Monoclinic Cs5RbI6 from first principles

The starting structure is that of CsI (Pm-3m), with 1/6 of the Cs replaced by Rb in one ordered arrangement.

Method
We optimised the atoms and lattice with plane-wave PBE in GPAW, keeping the symmetry. We then ran G0W0@PBE (VASP) on the result. For comparison we relaxed it with the machine-learned potential PET-MAD-S 1.6.

Computing times, on virtual CPUs of a shared server
Method | k-points | One run
PBE (GPAW) | 3×6×2 | 5.2 min on 2 CPUs
r2SCAN (Quantum ESPRESSO) | 3×6×2 | not given
HSE06 (VASP) | 2×3×1 | not given
G0W0@PBE (VASP) | 1×3×1 | not given
PET-MAD-S 1.6 | n/a | under 1 s on 1 CPU
One run is the wall time to compute the 12-atom cell from scratch, at fixed geometry with those k-points, plus any analysis of its bands, orbitals and charges, which differs between methods.

The G0W0@PBE k-mesh misses a band edge, which was reached by a step of 0.08 eV along the PBE bands. Spin-orbit coupling is left out of the properties listed below, though the crystal holds I. The formation energy's elemental references include the I2 molecule.

Structure
data_Cs5RbI6
_symmetry_space_group_name_H-M 'P2/m'
_symmetry_Int_Tables_number 10
_cell_length_a 10.377
_cell_length_b 4.639
_cell_length_c 13.128
_cell_angle_alpha 90
_cell_angle_beta 108.43
_cell_angle_gamma 90
loop_
_atom_site_label
_atom_site_fract_x
_atom_site_fract_y
_atom_site_fract_z
Rb1 0 0 0
I1 0.0002 0.5 0.7553
I2 0.3324 0.5 0.5836
I3 0.3267 0.5 0.0813
Cs1 0.3322 0 0.3319
Cs2 0 0 0.5
Cs3 0.6665 0 0.1655

Stability
At 0 K, PBE finds no imaginary vibration at the zone centre.

Properties
Band gap (eV): PBE gives 3.62, G0W0@PBE gives 5.62
Formation energy (eV/atom): PBE gives −1.640, PET-MAD-S 1.6 gives −1.896
Volume per atom (Å³): PBE gives 49.96, PET-MAD-S 1.6 gives 47.78
Bulk modulus (GPa): PBE gives 10, PET-MAD-S 1.6 gives 12
Harmonic-mean electron mass (m_e): PBE gives 0.299
Shear modulus (GPa): PBE gives 5, PET-MAD-S 1.6 gives 8

In PBE the gap is indirect; the valence edge is mainly I p; the conduction edge is mainly I s and Cs s.